Relaxed structures: MgCd4SeTe4

The amount of Sb in MgCd4SeTe4 was varied, by putting it in place of one Te atom (site 4 of 4) in cells of 30, 20 and 10 atoms. In each cell the atoms and the lattice relaxed.

Sb substituting for Te (site 4 of 4) in MgCd4SeTe4 (Cm), 8.33% Sb, relaxed in r2SCAN (VASP):
30
Lattice="-7.6084 -6.8021 -0.019 -7.6084 6.8021 -0.019 5.5091 0 -9.7017" pbc="T T T"
Te -1.31 -4.546 -8.335
Te -1.378 0 -8.329
Te -1.31 4.546 -8.335
Mg -6.204 -2.273 -7.75
Mg -6.204 2.273 -7.75
Mg 1.342 0 -7.72
Te -5.536 -4.54 -6.281
Te -5.55 0 -6.284
Te -5.536 4.54 -6.281
Cd -2.728 -4.538 -5.895
Cd -2.752 0 -5.856
Cd -2.728 4.538 -5.895
Te -9.659 0 -4.355
Te -2.064 -2.271 -4.324
Te -2.064 2.271 -4.324
Cd -6.888 -4.557 -3.777
Cd -6.879 0 -3.77
Cd -6.888 4.557 -3.777
Se -6.259 -2.282 -2.477
Se -13.827 0 -2.472
Se -6.259 2.282 -2.477
Cd -11.209 0 -1.985
Cd -3.638 -2.186 -1.935
Cd -3.638 2.186 -1.935
Te -10.404 -2.287 -0.512
Te -10.404 2.287 -0.512
Sb -2.8 0 -0.448
Cd -7.582 -2.286 -0.155
Cd -0.073 0 -0.166
Cd -7.582 2.286 -0.155

Sb substituting for Te (site 4 of 4) in MgCd4SeTe4 (Cm), 8.33% Sb, relaxed in PBEsol (GPAW):
30
Lattice="-7.5254 -6.731 -0.0223 -7.5254 6.731 -0.0223 5.4445 0 -9.5822" pbc="T T T"
Te -1.319 -4.497 -8.239
Te -1.393 0 -8.235
Te -1.319 4.497 -8.239
Mg -6.137 -2.253 -7.66
Mg -6.137 2.253 -7.66
Mg 1.321 0 -7.642
Te -5.464 -4.499 -6.184
Te -5.482 0 -6.184
Te -5.464 4.499 -6.184
Cd -2.693 -4.489 -5.818
Cd -2.72 0 -5.78
Cd -2.693 4.489 -5.818
Te -2.041 -2.246 -4.274
Te -9.547 0 -4.312
Te -2.041 2.246 -4.274
Cd -6.821 -4.511 -3.728
Cd -6.807 0 -3.714
Cd -6.821 4.511 -3.728
Se -6.191 -2.261 -2.446
Se -13.679 0 -2.442
Se -6.191 2.261 -2.446
Cd -11.086 0 -1.979
Cd -3.599 -2.173 -1.919
Cd -3.599 2.173 -1.919
Te -10.287 -2.261 -0.537
Sb -2.764 0 -0.474
Te -10.287 2.261 -0.537
Cd -7.509 -2.263 -0.155
Cd -0.07 0 -0.156
Cd -7.509 2.263 -0.155

Sb substituting for Te (site 4 of 4) in MgCd4SeTe4 (Cm), 12.5% Sb, relaxed in r2SCAN (VASP):
20
Lattice="-7.5859 2.2311 -0.0412 0.0111 8.9613 -0.0062 -2.1236 -2.2358 -9.8554" pbc="T T T"
Te -8.925 2.236 -8.493
Te -8.937 6.732 -8.492
Mg -6.204 2.23 -7.898
Mg -6.224 6.716 -7.817
Te -5.547 0.014 -6.351
Te -5.554 4.454 -6.359
Cd -2.731 0 -5.99
Cd -2.75 4.484 -6
Te -2.061 2.248 -4.41
Te -2.065 6.717 -4.405
Cd -6.873 4.452 -3.844
Cd -6.873 8.973 -3.844
Se -6.219 2.235 -2.493
Se -6.246 6.709 -2.521
Cd -3.586 2.128 -2.019
Cd -3.62 6.823 -2.019
Te -2.794 4.479 -0.535
Sb -2.79 8.951 -0.415
Cd -0.049 0.011 -0.169
Cd -7.555 6.719 -0.183

Sb substituting for Te (site 4 of 4) in MgCd4SeTe4 (Cm), 12.5% Sb, relaxed in PBEsol (GPAW):
20
Lattice="-7.4986 2.2034 -0.045 0.0105 8.8485 -0.0055 -2.1048 -2.2083 -9.7589" pbc="T T T"
Te -8.847 2.207 -8.417
Te -8.859 6.647 -8.418
Mg -6.131 2.203 -7.829
Mg -6.154 6.633 -7.746
Te -5.475 0.016 -6.26
Te -5.483 4.398 -6.268
Cd -2.697 -0.002 -5.929
Cd -2.716 4.427 -5.942
Te -2.037 2.22 -4.372
Te -2.038 6.63 -4.365
Cd -6.804 4.396 -3.8
Cd -6.801 8.86 -3.797
Se -6.15 2.208 -2.462
Se -6.175 6.624 -2.492
Cd -3.544 2.105 -2.017
Cd -3.576 6.734 -2.017
Te -2.758 4.423 -0.562
Sb -2.757 8.839 -0.431
Cd -0.049 0.011 -0.163
Cd -7.478 6.635 -0.186

Sb substituting for Te (site 4 of 4) in MgCd4SeTe4 (Cm), 25% Sb, relaxed in r2SCAN (VASP):
10
Lattice="0 -4.4054 0 -7.6461 2.2027 -0.0465 -2.1458 2.2027 -9.9343" pbc="T T T"
Te -9.022 2.203 -8.557
Mg -6.313 2.203 -7.912
Te -5.6 0 -6.393
Cd -2.785 0 -6.07
Te -2.088 -2.203 -4.437
Cd -6.957 0 -3.889
Se -6.257 -2.203 -2.535
Cd -3.627 -2.203 -2.043
Sb -2.779 0 -0.411
Cd -7.656 2.203 -0.241

Sb substituting for Te (site 4 of 4) in MgCd4SeTe4 (Cm), 25% Sb, relaxed in PBEsol (GPAW):
10
Lattice="0 -4.3966 0 -7.5396 2.1983 -0.0476 -2.1184 2.1983 -9.7567" pbc="T T T"
Te -8.919 2.198 -8.422
Mg -6.211 2.198 -7.782
Te -5.509 0 -6.262
Cd -2.732 0 -5.943
Te -2.059 -2.198 -4.359
Cd -6.864 0 -3.803
Se -6.174 2.198 -2.491
Cd -3.576 -2.198 -1.986
Sb -2.751 0 -0.461
Cd -7.56 2.198 -0.23
